Relaxed structures: In3Al2P5

In In3Al2P5, a fraction x of the Al atoms was replaced by Ga. Every composition used one cell of 10 atoms with 2 of these sites, and the atoms and the lattice relaxed.

In3Al2P5 (Imm2), relaxed in LDA (CP2K):
{"group": "Imm2", "cell": {"a": 4.007, "b": 20.078, "c": 5.663}, "sites": [["Al", "4d", 0, 0.2034, 0.9976], ["In", "2a", 0, 0, 0.0013], ["In", "4d", 0, 0.3937, 0.9998], ["P", "2b", 0, 0.5, 0.7652], ["P", "4d", 0, 0.1066, 0.7667], ["P", "4d", 0, 0.2931, 0.7277]]}

In3AlGaP5 (Cm), relaxed in PBE (VASP):
{"group": "Cm", "cell": {"a": 21.257, "b": 4.077, "c": 5.763, "beta": 105.69}, "sites": [["Al", "2a", 0.2035, 0, 0.1996], ["Ga", "2a", 0.2964, 0.5, 0.7921], ["In", "2a", 0.1065, 0.5, 0.6066], ["In", "2a", 0.3935, 0, 0.3937], ["In", "2a", 0.5, 0.5, 0.0028], ["P", "2a", 0, 0.5, 0.2663], ["P", "2a", 0.1068, 0, 0.8743], ["P", "2a", 0.2066, 0.5, 0.4325], ["P", "2a", 0.2932, 0, 0.0219], ["P", "2a", 0.3935, 0.5, 0.6602]]}

In3AlGaP5 (Cm), relaxed in LDA (CP2K):
{"group": "Cm", "cell": {"a": 20.865, "b": 4.002, "c": 5.659, "beta": 105.69}, "sites": [["Al", "2a", 0.2036, 0, 0.2008], ["Ga", "2a", 0.2966, 0.5, 0.7934], ["In", "2a", 0.1063, 0.5, 0.6061], ["In", "2a", 0.3935, 0, 0.393], ["In", "2a", 0.4998, 0.5, 0.0013], ["P", "2a", 0, 0.5, 0.2659], ["P", "2a", 0.1067, 0, 0.874], ["P", "2a", 0.2068, 0.5, 0.4343], ["P", "2a", 0.2933, 0, 0.0215], ["P", "2a", 0.3934, 0.5, 0.6597]]}

In3Ga2P5 (Imm2), relaxed in PBE (VASP):
{"group": "Imm2", "cell": {"a": 4.078, "b": 20.484, "c": 5.767}, "sites": [["Ga", "4d", 0, 0.2963, 0.0048], ["In", "2b", 0, 0.5, 0.997], ["In", "4d", 0, 0.1063, 0.9997], ["P", "2a", 0, 0, 0.2337], ["P", "4d", 0, 0.2064, 0.2719], ["P", "4d", 0, 0.3935, 0.2333]]}

In3Ga2P5 (Imm2), relaxed in LDA (CP2K):
{"group": "Imm2", "cell": {"a": 3.996, "b": 20.093, "c": 5.655}, "sites": [["Ga", "4d", 0, 0.2038, 0.0037], ["In", "2a", 0, 0, 0.9983], ["In", "4d", 0, 0.3935, 0.0003], ["P", "2b", 0, 0.5, 0.2335], ["P", "4d", 0, 0.1067, 0.2329], ["P", "4d", 0, 0.2934, 0.2721]]}
